Relaxed structures: Hf3S5Te

Sheets with different numbers of (0001) layers were taken from layered Hf3S5Te, stacked as in the bulk. Indices refer to the conventional cell of the ordered crystal (P31m). Each sheet stands free in vacuum, and its atoms and in-plane lattice relaxed.

A sheet of Hf3S5Te (P31m), 1 layer, relaxed in HSE06+D3 (VASP):
9
Lattice="6.3617 0 0 -3.1809 5.5094 0 0 0 16.3212" pbc="T T F"
S 4.282 0 6.521
S 1.04 1.801 6.521
S -2.141 3.708 6.521
Hf 2.167 0 7.911
Hf -1.084 1.877 7.911
Hf 2.097 3.633 7.911
S 3.181 1.836 9.326
S 0 3.673 9.326
Te 0 0 9.819

A sheet of Hf3S5Te (P31m), 1 layer, relaxed in rVV10 (our DFT code):
9
Lattice="6.4488 0 0 -3.2244 5.5848 0 0 0 16.3212" pbc="T T F"
S 4.342 0 6.502
S 1.053 1.825 6.502
S -2.171 3.76 6.502
Hf 2.196 0 7.907
Hf -1.098 1.901 7.907
Hf 2.127 3.683 7.907
S 3.224 1.862 9.344
S 0 3.723 9.344
Te 0 0 9.851

A sheet of Hf3S5Te (P31m), 1 layer, relaxed in r2SCAN+D3(BJ) (our DFT code):
9
Lattice="6.3909 0 0 -3.1954 5.5347 0 0 0 16.3212" pbc="T T F"
S 4.302 0 6.521
S 1.045 1.809 6.521
S -2.151 3.726 6.521
Hf 2.176 0 7.91
Hf -1.088 1.885 7.91
Hf 2.107 3.65 7.91
S 3.195 1.845 9.326
S 0 3.69 9.326
Te 0 0 9.821

A sheet of Hf3S5Te (P31m), 2 layers, relaxed in HSE06+D3 (VASP):
18
Lattice="6.3584 0 0 -3.1792 5.5066 0 0 0 22.5215" pbc="T T F"
S 4.279 0 6.42
S 1.04 1.801 6.42
S -2.14 3.706 6.42
Hf 2.168 0 7.811
Hf -1.084 1.877 7.811
Hf 2.095 3.629 7.811
S 3.179 1.836 9.233
S 0 3.671 9.233
Te 0 0 9.702
S 4.276 0 12.822
S 1.041 1.803 12.822
S -2.138 3.703 12.822
Hf 2.166 0 14.211
Hf -1.083 1.875 14.211
Hf 2.096 3.631 14.211
S 3.179 1.836 15.627
S 0 3.671 15.627
Te 0 0 16.119

A sheet of Hf3S5Te (P31m), 2 layers, relaxed in rVV10 (our DFT code):
18
Lattice="6.4464 0 0 -3.2232 5.5828 0 0 0 22.5215" pbc="T T F"
S 4.339 0 6.491
S 1.054 1.825 6.491
S -2.169 3.757 6.491
Hf 2.199 0 7.896
Hf -1.099 1.904 7.896
Hf 2.124 3.679 7.896
S 3.223 1.861 9.348
S 0 3.722 9.348
Te 0 0 9.811
S 4.332 0 12.711
S 1.057 1.831 12.711
S -2.166 3.752 12.711
Hf 2.194 0 14.119
Hf -1.097 1.9 14.119
Hf 2.126 3.683 14.119
S 3.223 1.861 15.556
S 0 3.722 15.556
Te 0 0 16.063

A sheet of Hf3S5Te (P31m), 2 layers, relaxed in r2SCAN+D3(BJ) (our DFT code):
18
Lattice="6.3854 0 0 -3.1927 5.5299 0 0 0 22.5215" pbc="T T F"
S 4.297 0 6.497
S 1.044 1.809 6.497
S -2.148 3.721 6.497
Hf 2.177 0 7.887
Hf -1.089 1.885 7.887
Hf 2.104 3.644 7.887
S 3.193 1.843 9.315
S 0 3.687 9.315
Te 0 0 9.771
S 4.292 0 12.744
S 1.047 1.813 12.744
S -2.146 3.717 12.744
Hf 2.174 0 14.134
Hf -1.087 1.882 14.134
Hf 2.106 3.648 14.134
S 3.193 1.843 15.551
S 0 3.687 15.551
Te 0 0 16.044

A sheet of Hf3S5Te (P31m), 4 layers, relaxed in HSE06+D3 (VASP):
36
Lattice="6.3559 0 0 -3.1779 5.5043 0 0 0 34.9221" pbc="T T F"
S 4.277 0 6.402
S 1.039 1.8 6.402
S -2.139 3.704 6.402
Hf 2.167 0 7.792
Hf -1.084 1.877 7.792
Hf 2.094 3.627 7.792
S 3.178 1.835 9.213
S 0 3.67 9.213
Te 0 0 9.677
S 4.273 0 12.697
S 1.041 1.804 12.697
S -2.137 3.701 12.697
Hf 2.167 0 14.084
Hf -1.084 1.877 14.084
Hf 2.094 3.627 14.084
S 3.178 1.835 15.505
S 0 3.67 15.505
Te 0 0 15.964
S 4.273 0 18.953
S 1.042 1.804 18.953
S -2.136 3.7 18.953
Hf 2.167 0 20.34
Hf -1.084 1.877 20.34
Hf 2.094 3.628 20.34
S 3.178 1.835 21.761
S 0 3.67 21.761
Te 0 0 22.222
S 4.274 0 25.243
S 1.041 1.803 25.243
S -2.137 3.701 25.243
Hf 2.165 0 26.631
Hf -1.082 1.875 26.631
Hf 2.096 3.63 26.631
S 3.178 1.835 28.046
S 0 3.67 28.046
Te 0 0 28.537

A sheet of Hf3S5Te (P31m), 4 layers, relaxed in rVV10 (our DFT code):
36
Lattice="6.4455 0 0 -3.2228 5.582 0 0 0 34.9221" pbc="T T F"
S 4.338 0 6.486
S 1.054 1.825 6.486
S -2.169 3.757 6.486
Hf 2.198 0 7.892
Hf -1.099 1.904 7.892
Hf 2.124 3.678 7.892
S 3.223 1.861 9.344
S 0 3.721 9.344
Te 0 0 9.806
S 4.33 0 12.698
S 1.058 1.832 12.698
S -2.165 3.75 12.698
Hf 2.198 0 14.107
Hf -1.099 1.903 14.107
Hf 2.124 3.679 14.107
S 3.223 1.861 15.559
S 0 3.721 15.559
Te 0 0 16.018
S 4.33 0 18.903
S 1.058 1.832 18.903
S -2.165 3.75 18.903
Hf 2.198 0 20.311
Hf -1.099 1.903 20.311
Hf 2.124 3.679 20.311
S 3.223 1.861 21.763
S 0 3.721 21.763
Te 0 0 22.223
S 4.332 0 25.115
S 1.057 1.831 25.115
S -2.166 3.751 25.115
Hf 2.194 0 26.524
Hf -1.097 1.9 26.524
Hf 2.126 3.682 26.524
S 3.223 1.861 27.961
S 0 3.721 27.961
Te 0 0 28.467

A sheet of Hf3S5Te (P31m), 4 layers, relaxed in r2SCAN+D3(BJ) (our DFT code):
36
Lattice="6.3828 0 0 -3.1914 5.5277 0 0 0 34.9221" pbc="T T F"
S 4.295 0 6.478
S 1.044 1.808 6.478
S -2.147 3.72 6.478
Hf 2.176 0 7.869
Hf -1.088 1.885 7.869
Hf 2.103 3.643 7.869
S 3.191 1.843 9.298
S 0 3.685 9.298
Te 0 0 9.752
S 4.289 0 12.711
S 1.047 1.814 12.711
S -2.144 3.714 12.711
Hf 2.176 0 14.101
Hf -1.088 1.885 14.101
Hf 2.103 3.643 14.101
S 3.191 1.843 15.53
S 0 3.685 15.53
Te 0 0 15.981
S 4.288 0 18.932
S 1.047 1.814 18.932
S -2.144 3.714 18.932
Hf 2.176 0 20.322
Hf -1.088 1.884 20.322
Hf 2.103 3.643 20.322
S 3.191 1.843 21.75
S 0 3.685 21.75
Te 0 0 22.202
S 4.29 0 25.162
S 1.047 1.813 25.162
S -2.145 3.715 25.162
Hf 2.173 0 26.553
Hf -1.086 1.881 26.553
Hf 2.105 3.646 26.553
S 3.191 1.843 27.97
S 0 3.685 27.97
Te 0 0 28.464
